Magnetic moments of CaMnZnF6 (P-31c)

The starting structure is that of LiCaCoF6 (P-31c), with Co replaced by Mn, and Li replaced by Zn.

VASP relaxed the atoms and the lattice in PBE+U, with PBE PAW potentials (F, Ca_pv, Mn_pv, Zn), a 520 eV cutoff, Gaussian smearing of 0.05 eV, U = 3.9 eV on Mn d and 5×5×2 k-points along the computed cell's own vectors. r2SCAN was run once at that geometry, with no U, from the same starting spins. The spins are collinear and spin–orbit coupling is left out, so no moment has an orbital part. An atom's moment is the part within a sphere round it, so the atoms' moments needn't add up to the cell's. In a test, such moments on V to Ni lay typically 0.2 to 0.4 μB from measured ordered moments. In a test, a search of spin orders like the one below ended with antiparallel spins for three in four known antiferromagnets, and with parallel ones for seven in eight ferromagnets.

Computing times, on virtual CPUs of a shared server
Method | k-points | Work | Runs | Total CPU time
PBE+U (VASP) | 5×5×2 | 1 cell of 18 atoms, relaxed | 3 | 39 min
r2SCAN (VASP) | 5×5×2 | 1 cell of 18 atoms, fixed geometry | 1 | 38 min
A total includes any relaxation, mostly from another method's geometry, and further runs for band edges, spin states, other properties or references, whose cells and meshes can differ.

The PBE+U formation energy is against the pure elements, each relaxed by the same method but with no U on Mn. It includes the fitted corrections of Wang et al. (2021) that the Materials Project uses: −0.462 eV for each F and −1.668 eV for each Mn. In a test on known compounds, such values lay typically 0.05 eV per atom from measured enthalpies, and over 0.18 in one case of ten. It doesn't show whether the crystal is stable against other compounds.

The crystal is trigonal (P-31c). Its 18-atom cell in JSON:
{"lattice_angstrom": [[5.4503, 0.0, 0.0], [-2.7251, 4.7201, 0.0], [0.0, 0.0, 9.8397]], "species": ["F", "F", "F", "F", "F", "F", "F", "F", "F", "F", "F", "F", "Ca", "Ca", "Mn", "Mn", "Zn", "Zn"], "fractional": [[0.6496, 0.9896, 0.3642], [0.9896, 0.34, 0.6358], [0.66, 0.0104, 0.8642], [0.9896, 0.6496, 0.8642], [0.3504, 0.34, 0.8642], [0.0104, 0.3504, 0.1358], [0.66, 0.6496, 0.6358], [0.34, 0.9896, 0.1358], [0.0104, 0.66, 0.3642], [0.34, 0.3504, 0.3642], [0.3504, 0.0104, 0.6358], [0.6496, 0.66, 0.1358], [0.0, 0.0, 0.0], [0.0, 0.0, 0.5], [0.6667, 0.3333, 0.25], [0.3333, 0.6667, 0.75], [0.3333, 0.6667, 0.25], [0.6667, 0.3333, 0.75]]}

Spin moments in μB, in the same order of atoms:
PBE+U: 0.02 0.02 0.02 0.02 0.02 0.02 0.02 0.02 0.02 0.02 0.02 0.02 0.01 0.01 4.68 4.68 0.00 0.00
r2SCAN: 0.03 0.03 0.03 0.03 0.03 0.03 0.03 0.03 0.03 0.03 0.03 0.03 0.01 0.01 4.62 4.62 0.00 0.00

Net spin moment of the 18-atom cell: PBE+U gives 10.00 μB, r2SCAN gives 10.00 μB
Formation energy: PBE+U gives −3.265 eV/atom
Volume: PBE+U gives 14.06 Å³ per atom

In PBE+U the state given has parallel spins, and a gap at the computed k-points. Its spins started with sizes of 5 μB on Mn. The crystal was first relaxed from a start with parallel spins, and one other pattern of signs was then tried at that geometry. The first state is the one given. The other had antiparallel spins that cancel, and lay within 1 meV per atom of Mn of it, above or below. So small a difference leaves the true order open. The relaxation kept the symmetry of the atoms and their starting spins. Any distortions of under 0.02 Å were then averaged out.